Relaxed structures: Ti6O

Films of Ti6O were cut with (010) or (100) faces. Each has the bulk's composition, and bare surfaces. The in-plane lattice was held at the bulk's, and all atoms relaxed.

The (100) surface of Ti6O (Cmmm), 8.8 Å film, relaxed in r2SCAN (VASP):
28
Lattice="8.1815 0 0 0 5.7542 0 0 0 19.5839" pbc="T T F"
O 0 0 6.178
Ti 1.416 1.457 6.43
Ti 6.765 1.457 6.43
Ti 1.416 4.297 6.43
Ti 6.765 4.297 6.43
Ti 4.091 0 6.649
Ti 4.091 2.877 6.594
Ti 0 2.877 8.523
Ti 0 0 8.672
Ti 2.643 1.465 8.684
Ti 5.539 1.465 8.684
Ti 2.643 4.289 8.684
Ti 5.539 4.289 8.684
O 4.091 0 8.753
O 0 0 10.831
Ti 4.091 0 10.912
Ti 1.448 1.465 10.9
Ti 6.734 1.465 10.9
Ti 1.448 4.289 10.9
Ti 6.734 4.289 10.9
Ti 4.091 2.877 11.06
Ti 0 0 12.935
Ti 0 2.877 12.99
Ti 2.675 1.457 13.154
Ti 5.507 1.457 13.154
Ti 2.675 4.297 13.154
Ti 5.507 4.297 13.154
O 4.091 0 13.405

The (100) surface of Ti6O (Cmmm), 8.8 Å film, relaxed in PBEsol (GPAW):
28
Lattice="8.1244 0 0 0 5.7041 0 0 0 19.5839" pbc="T T F"
O 0 0 6.238
Ti 1.403 1.448 6.474
Ti 6.722 1.448 6.474
Ti 1.403 4.257 6.474
Ti 6.722 4.257 6.474
Ti 4.062 2.852 6.649
Ti 4.062 0 6.692
Ti 0 2.852 8.541
Ti 0 0 8.677
Ti 2.622 1.455 8.702
Ti 5.502 1.455 8.702
Ti 2.622 4.249 8.702
Ti 5.502 4.249 8.702
O 4.062 0 8.779
O 0 0 10.805
Ti 4.062 0 10.907
Ti 1.44 1.455 10.882
Ti 6.684 1.455 10.882
Ti 1.44 4.249 10.882
Ti 6.684 4.249 10.882
Ti 4.062 2.852 11.043
Ti 0 0 12.891
Ti 0 2.852 12.935
Ti 2.659 1.448 13.11
Ti 5.465 1.448 13.11
Ti 2.659 4.257 13.11
Ti 5.465 4.257 13.11
O 4.062 0 13.346
